Relaxed structures: ZrTiO4

In ZrTiO4, every O atom was replaced by S or Se. Each began in the structure of ZrTiO4, and the atoms and the lattice relaxed within its symmetry.

ZrTiS4 (P21/m), relaxed in PBE (Quantum ESPRESSO):
{"group": "P2_1/m", "cell": {"a": 6.476, "b": 3.733, "c": 10.027, "beta": 107.88}, "sites": [["S", "2e", 0.0618, 0.25, 0.8901], ["S", "2e", 0.0728, 0.25, 0.3852], ["S", "2e", 0.4186, 0.75, 0.1125], ["S", "2e", 0.4495, 0.75, 0.6217], ["Ti", "2e", 0.2236, 0.25, 0.1797], ["Zr", "2e", 0.2288, 0.25, 0.6848]]}

ZrTiSe4 (P21/m), relaxed in PBE (Quantum ESPRESSO):
{"group": "P2_1/m", "cell": {"a": 6.847, "b": 3.866, "c": 10.653, "beta": 107.91}, "sites": [["Se", "2e", 0.0622, 0.25, 0.8896], ["Se", "2e", 0.0739, 0.25, 0.3871], ["Se", "2e", 0.4216, 0.75, 0.1107], ["Se", "2e", 0.4494, 0.75, 0.6187], ["Ti", "2e", 0.2246, 0.25, 0.182], ["Zr", "2e", 0.2283, 0.25, 0.6858]]}
